Relaxed structures: MnFeCo

Films of MnFeCo with (11-20) faces were cut to different thicknesses. Each has the bulk's composition, and bare surfaces. The in-plane lattice was held at the bulk's, and all atoms relaxed.

MnFeCo (P3m1), relaxed in LDA (Quantum ESPRESSO):
{"group": "P3m1", "cell": {"a": 2.395, "c": 5.88}, "sites": [["Co", "1a", 0, 0, 0.0009], ["Fe", "1c", "2/3", "1/3", 0.6618], ["Mn", "1b", "1/3", "2/3", 0.3373]]}

The (11-20) surface of MnFeCo (P3m1), 3.6 Å film, relaxed in LDA (Quantum ESPRESSO) (doubtful):
9
Lattice="5.8801 0 0 0 4.1482 0 0 0 15.3973" pbc="T T F"
Mn 3.885 0.679 6.641
Co 5.871 2.075 6.604
Fe 1.994 3.454 6.617
Co 0 0.023 7.699
Fe 1.987 1.303 7.699
Mn 3.915 2.851 7.699
Mn 3.885 0.679 8.757
Co 5.871 2.075 8.793
Fe 1.994 3.454 8.78

The (11-20) surface of MnFeCo (P3m1), 4.8 Å film, relaxed in LDA (Quantum ESPRESSO) (doubtful):
12
Lattice="5.8801 0 0 0 4.1482 0 0 0 16.596" pbc="T T F"
Co 5.875 2.078 6.649
Mn 3.899 0.692 6.675
Fe 1.996 3.462 6.671
Co 5.877 0.011 7.603
Fe 1.971 1.348 7.631
Mn 3.902 2.781 7.661
Mn 3.902 0.707 8.935
Co 5.877 2.085 8.993
Fe 1.971 3.422 8.965
Co 5.875 0.003 9.947
Fe 1.996 1.388 9.925
Mn 3.899 2.766 9.921
